Trigonal Ti2WS2Se4 from first principles

This crystal was derived from Mo2VS2Se4 (P3m1) by replacing Mo by Nb, then replacing Nb by Ti, then replacing V by W.

How was it computed?
We optimised the atoms and lattice with plane-wave r2SCAN+D3(BJ) in VASP, keeping the symmetry. We then ran the hybrid HSE06+D3(BJ) (VASP) on the result. For comparison we relaxed it with rev-vdW-DF2 (VASP).

Computing times, on virtual CPUs of a shared Intel Xeon server
Method | k-points | One run
r2SCAN+D3(BJ) (VASP) | 10×10×2 | not given
r2SCAN+D3(BJ) (GPAW) | 10×10×2 | 8.9 min on 8 CPUs
rev-vdW-DF2 (VASP) | 10×10×2 | not given
r2SCAN (VASP) | 10×10×2 | not given
OFR2 (VASP) | 10×10×2 | not given
HSE06+D3(BJ) (VASP) | 10×10×2 | not given
sX-LDA (VASP) | 6×6×1 | not given
One run is the wall time to compute the 9-atom cell from scratch, at fixed geometry with those k-points, plus any analysis of its bands, orbitals and charges, which differs between methods. HSE06+D3(BJ) (VASP) takes its exact exchange from every second k-point along each axis.

A machine-learned potential finds that this structure, once disturbed, distorts and gains at least 10 meV per atom. Spin-orbit coupling is left out of the properties listed below, though the crystal holds W. The formation energy's elemental references include the S8 molecule.

What does the calculation predict?
Band gap (eV): r2SCAN+D3(BJ) gives 0.00, HSE06+D3(BJ) gives 0.19, rev-vdW-DF2 gives 0.00
Formation energy (eV/atom): r2SCAN+D3(BJ) gives −1.038, rev-vdW-DF2 gives −0.945
Volume per atom (Å³): r2SCAN+D3(BJ) gives 21.15, rev-vdW-DF2 gives 21.07

It has no band gap in r2SCAN+D3(BJ).

Where are the atoms?
The crystal is trigonal (P3m1). Its primitive cell in POSCAR format:
Ti2WS2Se4
1.0
3.3552 0 0
-1.6776 2.9057 0
0 0 19.5288
S W Se Ti
2 1 4 2
Direct
0.3333 0.6667 0.0776
0.3333 0.6667 0.9237
0 0 0.0007
0 0 0.5961
0 0 0.7632
0.3333 0.6667 0.2644
0.3333 0.6667 0.4316
0 0 0.348
0.3333 0.6667 0.6796

Ti has 6 Se at 2.53 Å; W has 6 S at 2.45 Å.